Relaxed structures: Ta4C2SiGe

One point defect at a time was put into Ta4C2SiGe: C vacancy; Ge-on-Si antisite. The perfect cell has 32 atoms. Its lattice was held, and the atoms relaxed.

Ta4C2SiGe (P-6m2), relaxed in PBEsol:
{"group": "P-6m2", "cell": {"a": 3.204, "c": 12.358}, "sites": [["C", "2h", "1/3", "2/3", 0.2524], ["Ge", "1a", 0, 0, 0], ["Si", "1f", "2/3", "1/3", 0.5], ["Ta", "2g", 0, 0, 0.3479], ["Ta", "2i", "2/3", "1/3", 0.1584]]}

A neutral C vacancy in Ta4C2SiGe (P-6m2), 32-atom cell, relaxed in r2SCAN:
{"group": "P3m1", "cell": {"a": 6.473, "c": 12.292}, "sites": [["C", "1a", 0, 0, 0.7478], ["C", "3d", 0.5004, 0.0008, 0.7476], ["C", "3d", 0.5008, 0.0016, 0.2523], ["Ge", "1c", "2/3", "1/3", 0.004], ["Ge", "3d", 0.1665, 0.3329, 0.0003], ["Si", "1b", "1/3", "2/3", 0.4961], ["Si", "3d", 0.3291, 0.1645, 0.4993], ["Ta", "1b", "1/3", "2/3", 0.1586], ["Ta", "1b", "1/3", "2/3", 0.84], ["Ta", "1c", "2/3", "1/3", 0.3491], ["Ta", "1c", "2/3", "1/3", 0.6524], ["Ta", "3d", 0.1659, 0.3319, 0.6513], ["Ta", "3d", 0.1676, 0.3351, 0.3472], ["Ta", "3d", 0.3312, 0.1656, 0.1596], ["Ta", "3d", 0.3321, 0.1661, 0.8422]]}

A neutral C vacancy in Ta4C2SiGe (P-6m2), 32-atom cell, relaxed in PBEsol:
{"group": "P3m1", "cell": {"a": 6.408, "c": 12.358}, "sites": [["C", "1a", 0, 0, 0.7476], ["C", "3d", 0.5003, 0.0006, 0.7474], ["C", "3d", 0.5005, 0.0011, 0.2525], ["Ge", "1c", "2/3", "1/3", 0.0038], ["Ge", "3d", 0.1665, 0.333, 0.0003], ["Si", "1b", "1/3", "2/3", 0.4962], ["Si", "3d", 0.3299, 0.165, 0.4994], ["Ta", "1b", "1/3", "2/3", 0.1594], ["Ta", "1b", "1/3", "2/3", 0.8398], ["Ta", "1c", "2/3", "1/3", 0.3479], ["Ta", "1c", "2/3", "1/3", 0.6529], ["Ta", "3d", 0.1662, 0.3324, 0.6522], ["Ta", "3d", 0.1673, 0.3346, 0.347], ["Ta", "3d", 0.3313, 0.1657, 0.1596], ["Ta", "3d", 0.3326, 0.1663, 0.8415]]}

A neutral Ge-on-Si antisite in Ta4C2SiGe (P-6m2), 32-atom cell, relaxed in r2SCAN:
{"group": "P-6m2", "cell": {"a": 6.473, "c": 12.292}, "sites": [["C", "2i", "2/3", "1/3", 0.251], ["C", "6n", 0.167, 0.334, 0.2519], ["Ge", "1b", 0, 0, 0.5], ["Ge", "1c", "1/3", "2/3", 0], ["Ge", "3j", 0.3329, 0.1664, 0], ["Si", "3k", 0.5012, 0.0024, 0.5], ["Ta", "2g", 0, 0, 0.1578], ["Ta", "2h", "1/3", "2/3", 0.349], ["Ta", "6n", 0.0004, 0.5002, 0.1574], ["Ta", "6n", 0.3357, 0.1678, 0.3469]]}

A neutral Ge-on-Si antisite in Ta4C2SiGe (P-6m2), 32-atom cell, relaxed in PBEsol:
{"group": "P-6m2", "cell": {"a": 6.408, "c": 12.358}, "sites": [["C", "2i", "2/3", "1/3", 0.2511], ["C", "6n", 0.167, 0.3341, 0.2521], ["Ge", "1b", 0, 0, 0.5], ["Ge", "1c", "1/3", "2/3", 0], ["Ge", "3j", 0.3329, 0.1664, 0], ["Si", "3k", 0.5013, 0.0027, 0.5], ["Ta", "2g", 0, 0, 0.1583], ["Ta", "2h", "1/3", "2/3", 0.3484], ["Ta", "6n", 0.0004, 0.5002, 0.1579], ["Ta", "6n", 0.3354, 0.1677, 0.3463]]}
